Computed properties of In5BN5P (Cm)

This crystal was built from Ga5BN5P (Cm; itself made from GaN by substitution) by replacing Ga by In.

Method
Structure relaxed by r2SCAN in the program VASP. Relaxed separately: PBEsol (VASP) and the machine-learned potential PET-MAD-S 1.6.

Computing times, on virtual CPUs of a shared Intel Xeon server
Method | k-points | One run
r2SCAN (VASP) | 10×6×10 | 4.8 min on 12 CPUs
PBEsol (VASP) | 10×6×10 | 3.7 min on 8 CPUs
PET-MAD-S 1.6 | n/a | under 1 s on 1 CPU
One run is the wall time to compute the 12-atom cell from scratch, at fixed geometry with those k-points, plus any analysis of its bands, orbitals and charges, which differs between methods.

A machine-learned potential finds that this structure, once disturbed, distorts and gains at least 124 meV per atom. The formation energy's elemental references include orthorhombic P. The density of states is a broadened average over interpolated bands, and can be 20% or more from the value at the Fermi level itself.

Properties
Property | r2SCAN | PBEsol | PET-MAD-S 1.6
Formation energy (eV/atom) | 0.035 | 0.105 | 0.048
Volume per atom (Å³) | 15.42 | 15.10 | 15.28
Density of states within 0.4 eV of E_F (states/eV per atom) | 0.04 | 0.04 | n/a

It has no band gap in r2SCAN, and the states at the Fermi level are mainly P p and N p.

Stability
At 0 K, PET-MAD-S 1.6 finds it unstable, with imaginary vibration at the zone centre (down to 443i cm⁻¹). In r2SCAN it is unstable against its elements.

Structure
{"space_group": "Cm (No. 8)", "abc_angstrom": [18.399, 3.633, 5.543], "angles": [90, 93.05, 90], "sites": [["B", "2a", 0.1248, 0, 0.4694], ["N", "2a", 0.4512, 0, 0.1211], ["N", "2a", 0.8915, 0, 0.6027], ["N", "2a", 0.1971, 0, 0.5897], ["N", "2a", 0.1032, 0, 0.2117], ["N", "2a", 0.5728, 0, 0.626], ["P", "2a", 0.7756, 0, 0.0923], ["In", "2a", 0.4557, 0, 0.5108], ["In", "2a", 0.9038, 0, 0.9907], ["In", "2a", 0.7697, 0, 0.5396], ["In", "2a", 0.1946, 0, 0.976], ["In", "2a", 0.5598, 0, 0.0199]]}